Relaxed structures: Zr2TiAl3

One point defect at a time was put into Zr2TiAl3: Zr-on-Al antisite; Ti vacancy. The perfect cell has 36 atoms. Its lattice was held, and the atoms relaxed.

A neutral Zr-on-Al antisite in Zr2TiAl3 (P63/mmc), 36-atom cell, relaxed in r2SCAN:
{"group": "Amm2", "cell": {"a": 8.701, "b": 16.24, "c": 9.376}, "sites": [["Al", "2a", 0, 0, 0.8339], ["Al", "4d", 0, 0.0814, 0.0797], ["Al", "4d", 0, 0.0853, 0.5822], ["Al", "4d", 0, 0.1667, 0.338], ["Al", "4d", 0, 0.247, 0.5816], ["Al", "4e", 0.5, 0.0811, 0.2458], ["Al", "4e", 0.5, 0.0862, 0.7587], ["Al", "4e", 0.5, 0.1666, 0.9962], ["Al", "4e", 0.5, 0.248, 0.7532], ["Ti", "4c", 0.2542, 0, 0.6628], ["Ti", "8f", 0.2499, 0.1679, 0.1664], ["Zr", "2b", 0.5, 0, 0.5063], ["Zr", "4c", 0.1942, 0, 0.3281], ["Zr", "4c", 0.3009, 0, 0.0002], ["Zr", "8f", 0.197, 0.1678, 0.8347], ["Zr", "8f", 0.3022, 0.1679, 0.5006]]}

A neutral Zr-on-Al antisite in Zr2TiAl3 (P63/mmc), 36-atom cell, relaxed in PBEsol:
{"group": "Amm2", "cell": {"a": 8.65, "b": 16.118, "c": 9.306}, "sites": [["Al", "2b", 0.5, 0, 0.4993], ["Al", "4d", 0, 0.0812, 0.0873], ["Al", "4d", 0, 0.0861, 0.5755], ["Al", "4d", 0, 0.1668, 0.337], ["Al", "4d", 0, 0.248, 0.5802], ["Al", "4e", 0.5, 0.0815, 0.2533], ["Al", "4e", 0.5, 0.0853, 0.7517], ["Al", "4e", 0.5, 0.167, 0.9956], ["Al", "4e", 0.5, 0.2472, 0.7515], ["Ti", "4c", 0.2463, 0, 0.6706], ["Ti", "8f", 0.25, 0.1677, 0.1668], ["Zr", "2a", 0, 0, 0.8282], ["Zr", "4c", 0.1999, 0, 0.3327], ["Zr", "4c", 0.3048, 0, 0.0048], ["Zr", "8f", 0.198, 0.168, 0.8326], ["Zr", "8f", 0.3023, 0.1677, 0.4985]]}
